Relaxed structures: HfSnSe4

Sheets with different numbers of (100) layers were taken from layered HfSnSe4, stacked as in the bulk. Indices refer to the conventional cell of the ordered crystal (P2/m). On the hexagonal axes of the simpler crystal in which Sn and Hf aren't told apart, (100) is of the type {0001}. Each sheet stands free in vacuum, and its atoms and in-plane lattice relaxed.

A sheet of HfSnSe4 (P2/m), 3 layers, relaxed in PBE+D3(BJ) (VASP):
18
Lattice="3.7253 0 0 0 6.6796 0 0 0 28.2262" pbc="T T F"
Se 1.863 1.209 6.4
Se 0 4.414 6.396
Sn 0 0.017 7.969
Hf 1.863 3.379 8.023
Se 0 2.309 9.596
Se 1.863 5.568 9.589
Se 1.863 1.323 12.524
Se 0 4.558 12.515
Sn 0 0.171 14.113
Hf 1.863 3.511 14.113
Se 0 2.463 15.711
Se 1.863 5.699 15.702
Se 1.863 1.454 18.638
Se 0 4.713 18.63
Hf 1.863 3.643 20.204
Sn 0 0.325 20.257
Se 0 2.607 21.83
Se 1.863 5.813 21.826
